Relaxed structures: Hf3Nb2N5

In Hf3Nb2N5, every Nb atom was replaced by Zr or Ta. Each began in the structure of Hf3Nb2N5, and the atoms and the lattice relaxed within its symmetry.

Hf3Nb2N5 (C2/m), relaxed in PBEsol (VASP):
{"group": "C2/m", "cell": {"a": 10.5, "b": 3.146, "c": 7.66, "beta": 119.42}, "sites": [["Hf", "2a", 0, 0, 0], ["Hf", "4i", 0.0992, 0.5, 0.4048], ["N", "2c", 0, 0, 0.5], ["N", "4i", 0.0925, 0.5, 0.8965], ["N", "4i", 0.1984, 0, 0.2996], ["Nb", "4i", 0.2035, 0, 0.8142]]}

Hf3Zr2N5 (C2/m), relaxed in r2SCAN (VASP):
{"group": "C2/m", "cell": {"a": 10.714, "b": 3.201, "c": 7.867, "beta": 119.63}, "sites": [["Hf", "2a", 0, 0, 0], ["Hf", "4i", 0.0989, 0.5, 0.4017], ["N", "2c", 0, 0, 0.5], ["N", "4i", 0.0903, 0.5, 0.8959], ["N", "4i", 0.1961, 0, 0.3044], ["Zr", "4i", 0.2016, 0, 0.805]]}

Hf3Ta2N5 (C2/m), relaxed in PBEsol (VASP):
{"group": "C2/m", "cell": {"a": 10.452, "b": 3.144, "c": 7.657, "beta": 119.34}, "sites": [["Hf", "2a", 0, 0, 0], ["Hf", "4i", 0.0996, 0.5, 0.4027], ["N", "2c", 0, 0, 0.5], ["N", "4i", 0.0966, 0.5, 0.8982], ["N", "4i", 0.2007, 0, 0.2986], ["Ta", "4i", 0.2026, 0, 0.8097]]}

Hf3Zr2N5 (C2/m), held on the lattice of Hf3Nb2N5, relaxed in r2SCAN (VASP):
{"group": "C2/m", "cell": {"a": 10.632, "b": 3.162, "c": 7.7, "beta": 119.61}, "sites": [["Hf", "2a", 0, 0, 0], ["Hf", "4i", 0.0993, 0.5, 0.4026], ["N", "2c", 0, 0, 0.5], ["N", "4i", 0.0907, 0.5, 0.896], ["N", "4i", 0.1962, 0, 0.3036], ["Zr", "4i", 0.2016, 0, 0.8049]]}

Hf3Zr2N5 (C2/m), held on the lattice of Hf3Nb2N5, relaxed in PBEsol (VASP):
{"group": "C2/m", "cell": {"a": 10.5, "b": 3.146, "c": 7.661, "beta": 119.43}, "sites": [["Hf", "2a", 0, 0, 0], ["Hf", "4i", 0.0995, 0.5, 0.4017], ["N", "2c", 0, 0, 0.5], ["N", "4i", 0.0935, 0.5, 0.8974], ["N", "4i", 0.1969, 0, 0.3027], ["Zr", "4i", 0.2011, 0, 0.8027]]}
